Relaxed structures: BeSe

In BeSe, every Be atom was replaced by Mg, Mn, Zn or Cd. Each began in the structure of BeSe, and the atoms and the lattice relaxed within its symmetry.

BeSe (P-3m1), relaxed in rev-vdW-DF2 (VASP):
{"group": "P-3m1", "cell": {"a": 3.649, "c": 6.378}, "sites": [["Be", "2d", "1/3", "2/3", 0.3764], ["Se", "2d", "1/3", "2/3", 0.7406]]}

BeSe (P-3m1), relaxed in r2SCAN+rVV10 (VASP):
{"group": "P-3m1", "cell": {"a": 3.65, "c": 6.421}, "sites": [["Be", "2d", "1/3", "2/3", 0.6244], ["Se", "2d", "1/3", "2/3", 0.2633]]}

MgSe (P63/mmc), relaxed in rev-vdW-DF2 (VASP):
{"group": "P6_3/mmc", "cell": {"a": 4.507, "c": 5.619}, "sites": [["Mg", "2d", "1/3", "2/3", 0.75], ["Se", "2c", "1/3", "2/3", 0.25]]}

MgSe (P63/mmc), relaxed in r2SCAN+rVV10 (VASP):
{"group": "P6_3/mmc", "cell": {"a": 4.484, "c": 5.577}, "sites": [["Mg", "2c", "1/3", "2/3", 0.25], ["Se", "2d", "1/3", "2/3", 0.75]]}

MnSe (P-3m1), spin-polarized, not the ground state, relaxed in rev-vdW-DF2 (VASP):
{"group": "P-3m1", "cell": {"a": 3.77, "c": 6.427}, "sites": [["Mn", "2d", "1/3", "2/3", 0.6147], ["Se", "2d", "1/3", "2/3", 0.2379]]}

ZnSe (P-3m1), relaxed in rev-vdW-DF2 (VASP):
{"group": "P-3m1", "cell": {"a": 4.055, "c": 6.608}, "sites": [["Se", "2d", "1/3", "2/3", 0.2407], ["Zn", "2d", "1/3", "2/3", 0.6435]]}

ZnSe (P-3m1), relaxed in r2SCAN+rVV10 (VASP):
{"group": "P-3m1", "cell": {"a": 4.03, "c": 6.57}, "sites": [["Se", "2d", "1/3", "2/3", 0.2442], ["Zn", "2d", "1/3", "2/3", 0.6452]]}

CdSe (P63/mmc), unstable to distortion according to a learned potential, relaxed in rev-vdW-DF2 (VASP):
{"group": "P6_3/mmc", "cell": {"a": 4.623, "c": 6.01}, "sites": [["Cd", "2c", "1/3", "2/3", 0.25], ["Se", "2d", "1/3", "2/3", 0.75]]}

CdSe (P63/mmc), unstable to distortion according to a learned potential, relaxed in LDA (GPAW):
{"group": "P6_3/mmc", "cell": {"a": 4.511, "c": 5.835}, "sites": [["Cd", "2d", "1/3", "2/3", 0.75], ["Se", "2c", "1/3", "2/3", 0.25]]}

CdSe (P63/mmc), unstable to distortion according to a learned potential, relaxed in r2SCAN+rVV10 (VASP):
{"group": "P6_3/mmc", "cell": {"a": 4.594, "c": 5.969}, "sites": [["Cd", "2c", "1/3", "2/3", 0.25], ["Se", "2d", "1/3", "2/3", 0.75]]}
